Relaxed structures: SrAg4

Biaxial strain was applied to SrAg4 in the (100) plane. Positive strain is tensile. The atoms and the rest of the lattice relaxed, so that the only stress is the imposed one.

SrAg4 (I4/mmm), relaxed in r2SCAN (VASP):
{"group": "I4/mmm", "cell": {"a": 4.382, "c": 12.113}, "sites": [["Ag", "4d", 0, 0.5, 0.25], ["Ag", "4e", 0, 0, 0.3894], ["Sr", "2a", 0, 0, 0]]}

SrAg4 (I4/mmm), relaxed in PBEsol (VASP):
{"group": "I4/mmm", "cell": {"a": 4.286, "c": 12.149}, "sites": [["Ag", "4d", 0, 0.5, 0.25], ["Ag", "4e", 0, 0, 0.3907], ["Sr", "2a", 0, 0, 0]]}

SrAg4 (I4/mmm), relaxed in vdW-DF3-opt2 (Quantum ESPRESSO):
{"group": "I4/mmm", "cell": {"a": 4.308, "c": 12.355}, "sites": [["Ag", "4d", 0, 0.5, 0.25], ["Ag", "4e", 0, 0, 0.3917], ["Sr", "2a", 0, 0, 0]]}

SrAg4 (I4/mmm), relaxed in AM05 (SIESTA):
{"group": "I4/mmm", "cell": {"a": 4.322, "c": 12.139}, "sites": [["Ag", "4d", 0, 0.5, 0.25], ["Ag", "4e", 0, 0, 0.3906], ["Sr", "2a", 0, 0, 0]]}

SrAg4 (I4/mmm), -1.6% biaxial strain in the (100) plane, relaxed in r2SCAN (VASP):
{"group": "Immm", "cell": {"a": 4.313, "b": 4.506, "c": 11.915}, "sites": [["Ag", "4i", 0, 0, 0.3884], ["Ag", "4j", 0, 0.5, 0.2546], ["Sr", "2a", 0, 0, 0]]}

SrAg4 (I4/mmm), -1.6% biaxial strain in the (100) plane, relaxed in PBEsol (VASP):
{"group": "Immm", "cell": {"a": 4.218, "b": 4.408, "c": 11.955}, "sites": [["Ag", "4i", 0, 0, 0.3897], ["Ag", "4j", 0, 0.5, 0.2543], ["Sr", "2a", 0, 0, 0]]}

SrAg4 (I4/mmm), -1.6% biaxial strain in the (100) plane, relaxed in AM05 (SIESTA):
{"group": "Immm", "cell": {"a": 4.253, "b": 4.443, "c": 11.945}, "sites": [["Ag", "4i", 0, 0, 0.3896], ["Ag", "4j", 0, 0.5, 0.2546], ["Sr", "2a", 0, 0, 0]]}

SrAg4 (I4/mmm), -0.8% biaxial strain in the (100) plane, relaxed in r2SCAN (VASP):
{"group": "Immm", "cell": {"a": 4.348, "b": 4.448, "c": 12.012}, "sites": [["Ag", "4i", 0, 0, 0.3889], ["Ag", "4j", 0, 0.5, 0.2524], ["Sr", "2a", 0, 0, 0]]}

SrAg4 (I4/mmm), -0.8% biaxial strain in the (100) plane, relaxed in PBEsol (VASP):
{"group": "Immm", "cell": {"a": 4.252, "b": 4.348, "c": 12.052}, "sites": [["Ag", "4i", 0, 0, 0.3902], ["Ag", "4j", 0, 0.5, 0.2521], ["Sr", "2a", 0, 0, 0]]}

SrAg4 (I4/mmm), -0.8% biaxial strain in the (100) plane, relaxed in AM05 (SIESTA):
{"group": "Immm", "cell": {"a": 4.287, "b": 4.385, "c": 12.042}, "sites": [["Ag", "4i", 0, 0, 0.39], ["Ag", "4j", 0, 0.5, 0.2523], ["Sr", "2a", 0, 0, 0]]}

SrAg4 (I4/mmm), +0.8% biaxial strain in the (100) plane, relaxed in r2SCAN (VASP):
{"group": "Immm", "cell": {"a": 4.319, "b": 4.418, "c": 12.206}, "sites": [["Ag", "4i", 0, 0, 0.3899], ["Ag", "4j", 0, 0.5, 0.2523], ["Sr", "2a", 0, 0, 0]]}

SrAg4 (I4/mmm), +0.8% biaxial strain in the (100) plane, relaxed in PBEsol (VASP):
{"group": "Immm", "cell": {"a": 4.219, "b": 4.321, "c": 12.246}, "sites": [["Ag", "4i", 0, 0, 0.3912], ["Ag", "4j", 0, 0.5, 0.2522], ["Sr", "2a", 0, 0, 0]]}

SrAg4 (I4/mmm), +0.8% biaxial strain in the (100) plane, relaxed in AM05 (SIESTA):
{"group": "Immm", "cell": {"a": 4.254, "b": 4.357, "c": 12.237}, "sites": [["Ag", "4i", 0, 0, 0.391], ["Ag", "4j", 0, 0.5, 0.2523], ["Sr", "2a", 0, 0, 0]]}

SrAg4 (I4/mmm), +1.6% biaxial strain in the (100) plane, relaxed in r2SCAN (VASP):
{"group": "Immm", "cell": {"a": 4.248, "b": 4.453, "c": 12.303}, "sites": [["Ag", "4i", 0, 0, 0.3904], ["Ag", "4j", 0, 0.5, 0.2546], ["Sr", "2a", 0, 0, 0]]}

SrAg4 (I4/mmm), +1.6% biaxial strain in the (100) plane, relaxed in PBEsol (VASP):
{"group": "Immm", "cell": {"a": 4.146, "b": 4.355, "c": 12.344}, "sites": [["Ag", "4i", 0, 0, 0.3916], ["Ag", "4j", 0, 0.5, 0.2545], ["Sr", "2a", 0, 0, 0]]}

SrAg4 (I4/mmm), +1.6% biaxial strain in the (100) plane, relaxed in vdW-DF3-opt2 (Quantum ESPRESSO):
{"group": "Immm", "cell": {"a": 4.161, "b": 4.377, "c": 12.552}, "sites": [["Ag", "4i", 0, 0, 0.3926], ["Ag", "4j", 0, 0.5, 0.2549], ["Sr", "2a", 0, 0, 0]]}

SrAg4 (I4/mmm), +1.6% biaxial strain in the (100) plane, relaxed in AM05 (SIESTA):
{"group": "Immm", "cell": {"a": 4.18, "b": 4.391, "c": 12.334}, "sites": [["Ag", "4i", 0, 0, 0.3915], ["Ag", "4j", 0, 0.5, 0.2547], ["Sr", "2a", 0, 0, 0]]}

SrAg4 (I4/mmm), +1.6% biaxial strain in the (100) plane, other dimensions held, relaxed in r2SCAN (VASP):
{"group": "Immm", "cell": {"a": 4.383, "b": 4.453, "c": 12.303}, "sites": [["Ag", "4i", 0, 0, 0.3895], ["Ag", "4j", 0, 0.5, 0.2516], ["Sr", "2a", 0, 0, 0]]}

SrAg4 (I4/mmm), +1.6% biaxial strain in the (100) plane, other dimensions held, relaxed in PBEsol (VASP):
{"group": "Immm", "cell": {"a": 4.286, "b": 4.355, "c": 12.344}, "sites": [["Ag", "4i", 0, 0, 0.3907], ["Ag", "4j", 0, 0.5, 0.2514], ["Sr", "2a", 0, 0, 0]]}

SrAg4 (I4/mmm), +1.6% biaxial strain in the (100) plane, other dimensions held, relaxed in AM05 (SIESTA):
{"group": "Immm", "cell": {"a": 4.322, "b": 4.391, "c": 12.334}, "sites": [["Ag", "4i", 0, 0, 0.3906], ["Ag", "4j", 0, 0.5, 0.2515], ["Sr", "2a", 0, 0, 0]]}
